Relaxed structures: Mg3Zn2

Films of Mg3Zn2 with (100) faces were cut to different thicknesses. Each has the bulk's composition, and bare surfaces. The in-plane lattice was held at the bulk's, and all atoms relaxed.

Mg3Zn2 (Immm), relaxed in PBEsol (VASP):
{"group": "Immm", "cell": {"a": 4.439, "b": 5.495, "c": 7.762}, "sites": [["Mg", "2a", 0, 0, 0], ["Mg", "4j", 0, 0.5, 0.1945], ["Zn", "4h", 0, 0.2241, 0.5]]}

Mg3Zn2 (Immm), relaxed in LDA (our DFT code):
{"group": "Immm", "cell": {"a": 4.372, "b": 5.402, "c": 7.667}, "sites": [["Mg", "2a", 0, 0, 0], ["Mg", "4j", 0, 0.5, 0.1945], ["Zn", "4h", 0, 0.2244, 0.5]]}

Mg3Zn2 (Immm), relaxed in r2SCAN+D3(BJ) (our DFT code):
{"group": "Immm", "cell": {"a": 4.422, "b": 5.448, "c": 7.714}, "sites": [["Mg", "2a", 0, 0, 0], ["Mg", "4j", 0, 0.5, 0.1939], ["Zn", "4h", 0, 0.2247, 0.5]]}

The (100) surface of Mg3Zn2 (Immm), 4.4 Å film, relaxed in r2SCAN (our DFT code):
10
Lattice="5.4938 0 0 0 7.796 0 0 0 15.206" pbc="T T F"
Zn 1.415 0.003 6.413
Zn 4.079 0.003 6.413
Mg 2.747 3.901 6.382
Mg 0 2.379 6.846
Mg 0 5.424 6.846
Mg 2.747 1.526 8.36
Mg 2.747 6.277 8.36
Mg 0 0.003 8.824
Zn 1.332 3.901 8.794
Zn 4.162 3.901 8.794

The (100) surface of Mg3Zn2 (Immm), 4.4 Å film, relaxed in PBEsol (VASP):
10
Lattice="5.4928 0 0 0 7.7628 0 0 0 15.206" pbc="T T F"
Zn 1.427 0.003 6.424
Zn 4.066 0.003 6.424
Mg 2.746 3.885 6.367
Mg 0 2.363 6.817
Mg 0 5.407 6.817
Mg 2.746 1.526 8.389
Mg 2.746 6.244 8.389
Mg 0 0.003 8.839
Zn 1.32 3.885 8.782
Zn 4.173 3.885 8.782

The (100) surface of Mg3Zn2 (Immm), 4.4 Å film, relaxed in LDA (our DFT code):
10
Lattice="5.4023 0 0 0 7.6649 0 0 0 15.206" pbc="T T F"
Mg 2.701 3.836 6.363
Zn 1.405 0.003 6.477
Zn 3.997 0.003 6.477
Mg 0 2.325 6.809
Mg 0 5.346 6.809
Mg 2.701 1.514 8.397
Mg 2.701 6.158 8.397
Zn 1.296 3.836 8.729
Zn 4.107 3.836 8.729
Mg 0 0.003 8.843

The (100) surface of Mg3Zn2 (Immm), 4.4 Å film, relaxed in r2SCAN+D3(BJ) (our DFT code):
10
Lattice="5.4486 0 0 0 7.7121 0 0 0 15.206" pbc="T T F"
Zn 1.405 0.003 6.406
Zn 4.043 0.003 6.406
Mg 2.724 3.859 6.373
Mg 0 2.356 6.837
Mg 0 5.363 6.837
Mg 2.724 1.507 8.369
Mg 2.724 6.212 8.369
Mg 0 0.003 8.833
Zn 1.319 3.859 8.8
Zn 4.129 3.859 8.8

The (100) surface of Mg3Zn2 (Immm), 6.6 Å film, relaxed in r2SCAN (our DFT code):
15
Lattice="5.4938 0 0 0 7.796 0 0 0 17.4115" pbc="T T F"
Mg 2.747 3.917 6.334
Zn 1.497 0 6.419
Zn 3.997 0 6.419
Mg 0 2.374 6.735
Mg 0 5.429 6.737
Mg 0 0.005 8.706
Mg 2.747 1.526 8.696
Zn 1.33 3.903 8.706
Zn 4.163 3.903 8.706
Mg 2.747 6.279 8.715
Mg 0 2.376 10.674
Mg 0 5.431 10.677
Zn 1.497 0.009 10.992
Zn 3.997 0.009 10.992
Mg 2.747 3.888 11.077

The (100) surface of Mg3Zn2 (Immm), 6.6 Å film, relaxed in PBEsol (VASP):
15
Lattice="5.4928 0 0 0 7.7628 0 0 0 17.4115" pbc="T T F"
Mg 2.746 3.896 6.33
Zn 1.497 7.761 6.422
Zn 3.996 7.761 6.422
Mg 0 2.36 6.711
Mg 0 5.407 6.713
Mg 0 0.005 8.706
Mg 2.746 1.52 8.697
Zn 1.318 3.886 8.706
Zn 4.174 3.886 8.706
Mg 2.746 6.251 8.714
Mg 0 2.365 10.698
Mg 0 5.411 10.7
Zn 1.497 0.011 10.989
Zn 3.996 0.011 10.989
Mg 2.746 3.875 11.081

The (100) surface of Mg3Zn2 (Immm), 6.6 Å film, relaxed in LDA (our DFT code):
15
Lattice="5.4023 0 0 0 7.6649 0 0 0 17.4115" pbc="T T F"
Mg 2.701 3.849 6.365
Zn 1.473 0 6.474
Zn 3.929 0 6.474
Mg 0 2.328 6.736
Mg 0 5.343 6.738
Mg 0 0.004 8.706
Mg 2.701 1.503 8.698
Zn 1.297 3.837 8.706
Zn 4.106 3.837 8.706
Mg 2.701 6.17 8.714
Mg 0 2.331 10.674
Mg 0 5.346 10.676
Zn 1.473 0.009 10.938
Zn 3.929 0.009 10.938
Mg 2.701 3.825 11.046

The (100) surface of Mg3Zn2 (Immm), 6.6 Å film, relaxed in r2SCAN+D3(BJ) (our DFT code):
15
Lattice="5.4486 0 0 0 7.7121 0 0 0 17.4115" pbc="T T F"
Mg 2.724 3.879 6.33
Zn 1.482 7.711 6.413
Zn 3.967 7.711 6.413
Mg 0 2.351 6.73
Mg 0 5.368 6.734
Mg 0 0.004 8.706
Mg 2.724 1.505 8.693
Zn 1.32 3.861 8.706
Zn 4.129 3.861 8.706
Mg 2.724 6.216 8.718
Mg 0 2.353 10.678
Mg 0 5.37 10.682
Zn 1.482 0.01 10.999
Zn 3.967 0.01 10.999
Mg 2.724 3.842 11.081

The (100) surface of Mg3Zn2 (Immm), 8.8 Å film, relaxed in r2SCAN (our DFT code):
20
Lattice="5.4938 0 0 0 7.796 0 0 0 19.6169" pbc="T T F"
Zn 1.494 0.005 6.376
Zn 4 0.005 6.376
Mg 2.747 3.907 6.356
Mg 0 2.381 6.668
Mg 0 5.426 6.67
Mg 0 0.007 8.678
Mg 2.747 1.531 8.683
Zn 1.265 3.903 8.7
Zn 4.229 3.903 8.7
Mg 2.747 6.276 8.686
Zn 1.482 0.007 10.917
Zn 4.012 0.007 10.917
Mg 0 2.379 10.934
Mg 2.747 3.902 10.939
Mg 0 5.429 10.931
Mg 2.747 1.528 12.949
Mg 2.747 6.279 12.947
Zn 1.253 3.905 13.241
Zn 4.241 3.905 13.241
Mg 0 0.002 13.261

The (100) surface of Mg3Zn2 (Immm), 8.8 Å film, relaxed in PBEsol (VASP):
20
Lattice="5.4928 0 0 0 7.7628 0 0 0 19.6169" pbc="T T F"
Mg 2.746 3.889 6.34
Zn 1.491 0.004 6.368
Zn 4.002 0.004 6.368
Mg 0 2.367 6.65
Mg 0 5.406 6.651
Mg 0 0.006 8.68
Mg 2.746 1.522 8.684
Zn 1.264 3.886 8.693
Zn 4.229 3.886 8.693
Mg 2.746 6.251 8.687
Zn 1.482 0.007 10.924
Zn 4.011 0.007 10.924
Mg 0 2.37 10.932
Mg 2.746 3.886 10.937
Mg 0 5.405 10.93
Mg 2.746 1.526 12.967
Mg 2.746 6.249 12.966
Zn 1.255 3.888 13.248
Zn 4.237 3.888 13.248
Mg 0 0.004 13.277

The (100) surface of Mg3Zn2 (Immm), 8.8 Å film, relaxed in LDA (our DFT code):
20
Lattice="5.4023 0 0 0 7.6649 0 0 0 19.6169" pbc="T T F"
Mg 2.701 3.839 6.389
Zn 1.47 0.005 6.462
Zn 3.932 0.005 6.462
Mg 0 2.33 6.695
Mg 0 5.347 6.697
Mg 0 0.007 8.714
Mg 2.701 1.506 8.713
Zn 1.242 3.838 8.7
Zn 4.16 3.838 8.7
Mg 2.701 6.17 8.714
Zn 1.459 0.006 10.917
Zn 3.943 0.006 10.917
Mg 0 2.338 10.904
Mg 2.701 3.837 10.903
Mg 0 5.339 10.903
Mg 2.701 1.514 12.922
Mg 2.701 6.162 12.92
Mg 0 0.004 13.228
Zn 1.231 3.838 13.155
Zn 4.171 3.838 13.155

The (100) surface of Mg3Zn2 (Immm), 8.8 Å film, relaxed in r2SCAN+D3(BJ) (our DFT code):
20
Lattice="5.4486 0 0 0 7.7121 0 0 0 19.6169" pbc="T T F"
Zn 1.478 0.004 6.382
Zn 3.97 0.004 6.382
Mg 2.724 3.867 6.352
Mg 0 2.359 6.666
Mg 0 5.364 6.669
Mg 0 0.008 8.681
Mg 2.724 1.51 8.686
Zn 1.258 3.86 8.704
Zn 4.191 3.86 8.704
Mg 2.724 6.213 8.69
Zn 1.467 0.007 10.913
Zn 3.982 0.007 10.913
Mg 0 2.357 10.931
Mg 2.724 3.859 10.936
Mg 0 5.367 10.927
Mg 2.724 6.215 12.948
Mg 2.724 1.508 12.951
Zn 1.246 3.863 13.235
Zn 4.203 3.863 13.235
Mg 0 0.001 13.265
